Computed properties of AuTePSe (R3m)

This crystal was modelled from CuTeAsSe (R3m) by replacing As by P, then replacing Cu by Au.

How was it computed?
r2SCAN: meta-GGA DFT (VASP), gave the structure
HSE06: hybrid DFT (VASP), at the r2SCAN geometry
RPA@r2SCAN: random-phase approximation (VASP), at the r2SCAN geometry
PET-MAD-S 1.6: machine-learned potential, relaxed for itself

Computing times, on virtual CPUs of a shared Intel Xeon server
Method | k-points | One run
r2SCAN (VASP) | 7×7×7 | not given
r2SCAN (GPAW) | 7×7×7 | 2.8 min on 4 CPUs
SCAN+rVV10 (VASP) | 7×7×7 | not given
mBJ (VASP) | 7×7×7 | not given
HSEsol (VASP) | 4×4×4 | not given
HSE06 (VASP) | 4×4×4 | not given
RPA@r2SCAN (VASP) | n/a | not given
PET-MAD-S 1.6 | n/a | under 1 s on 1 CPU
One run is the wall time to compute the 4-atom cell from scratch, at fixed geometry with those k-points, plus any analysis of its bands, orbitals and charges, which differs between methods. Semilocal runs correct the energies, forces and stresses of HSE06 (VASP) for a coarse k-mesh, and a single run's time leaves them out. The RPA's time for a cell covers about twenty starts of its program, on the primitive cell and several k-meshes, which count as one run.

A machine-learned potential finds that this structure, once disturbed, distorts and gains at least 57 meV per atom. Spin-orbit coupling is left out of the properties listed below, though the crystal holds Te. The formation energy's elemental references include orthorhombic P. The RPA's numerical error is about 5 meV per atom in a crystal with a clear gap and 15 in one without, or at times three times that, so it doesn't resolve smaller differences. The HSE06 k-mesh is coarse, which can put its gap about 0.1 eV off.

Where are the atoms?
{"space_group": "R3m (No. 160, hexagonal axes)", "abc_angstrom": [4.475, 4.475, 18.56], "angles": [90, 90, 120], "sites": [["Au", "3a", 0, 0, 0.9987], ["P", "3a", 0, 0, 0.4953], ["Se", "3a", 0, 0, 0.1411], ["Te", "3a", 0, 0, 0.628]]}

What is known of its stability?
At 0 K, PET-MAD-S 1.6 finds it unstable, with imaginary vibration at the zone centre (down to 144i cm⁻¹). In r2SCAN it is unstable against its elements.

What does the calculation predict?
Band gap (eV): r2SCAN gives 0.08, HSE06 gives 0.28
Formation energy (eV/atom): r2SCAN gives 0.176, RPA@r2SCAN gives 0.241, PET-MAD-S 1.6 gives 0.194
Volume per atom (Å³): r2SCAN gives 26.83, PET-MAD-S 1.6 gives 26.72